Crystal record: HgGaTeI (P3m1)

The starting structure is a calculated one from the Alexandria database (agm005208842).

Method
We optimised the atoms and lattice with plane-wave HSE06+D3 in VASP, keeping the symmetry. For comparison we relaxed it with r2SCAN+D3(BJ) (our DFT code) and the machine-learned potential PET-OMat-S+D3(BJ).

Computing times, on virtual CPUs of a shared AMD EPYC server
Method | k-points | One run
HSE06+D3 (VASP) | 4×4×2 | not given
r2SCAN+D3(BJ) (our DFT code) | 8×8×4 | 39 s on 1 CPU
r2SCAN+rVV10 (our DFT code) | 8×8×4 | 24 s on 1 CPU
mBEEF (VASP) | 8×8×4 | not given
HSEsol (VASP) | 4×4×2 | not given
PET-OMat-S+D3(BJ) | n/a | under 1 s on 1 CPU
One run is the wall time to compute the 4-atom cell from scratch, at fixed geometry with those k-points, plus any analysis of its bands, orbitals and charges, which differs between methods. Semilocal runs correct the energies, forces and stresses of HSE06+D3 (VASP) and HSEsol (VASP) for a coarse k-mesh, and a single run's time leaves them out.

Spin-orbit coupling is left out of the properties listed below, though the crystal holds Hg, I and Te. The formation energy's elemental references include the I2 molecule. HSE06+D3 (VASP): In tests on layered crystals, this functional mostly had a layer's own lattice within 1%, but put the layers 2 to 3% too far apart. The HSE06+D3 k-mesh is coarse, which can put its gap about 0.05 eV off.

Properties
Property | Method and value
Band gap (eV) | HSE06+D3 gives 1.56, r2SCAN+D3(BJ) gives 1.23
Formation energy (eV/atom) | r2SCAN+D3(BJ) gives −0.444, PET-OMat-S+D3(BJ) gives −0.387
Volume per atom (Å³) | HSE06+D3 gives 34.00, r2SCAN+D3(BJ) gives 33.33, PET-OMat-S+D3(BJ) gives 32.94
Bulk modulus (GPa) | PET-OMat-S+D3(BJ) gives 21
Harmonic-mean electron mass (m_e) | HSE06+D3 gives 0.139
Harmonic-mean hole mass (m_e) | HSE06+D3 gives 0.36, r2SCAN+D3(BJ) gives 0.35

In HSE06+D3 the valence edge is mainly I p and Te p. rVV10 in our DFT code disagrees on the band gap, giving 0.43 eV. LDA in the program Quantum ESPRESSO disagrees on the band gap, giving 0.69 eV.

Stability
At 0 K, rVV10 in our DFT code finds no imaginary vibration at the zone centre.

Structure
The crystal is trigonal (P3m1). Its primitive cell in fractional coordinates:
a, b, c = 4.149, 4.149, 9.122 Å; α, β, γ = 90°, 90°, 120°
Ga 0 0 0.2716
Te 0.3333 0.6667 0.4048
I 0.6667 0.3333 0.8018
Hg 0 0 0.9972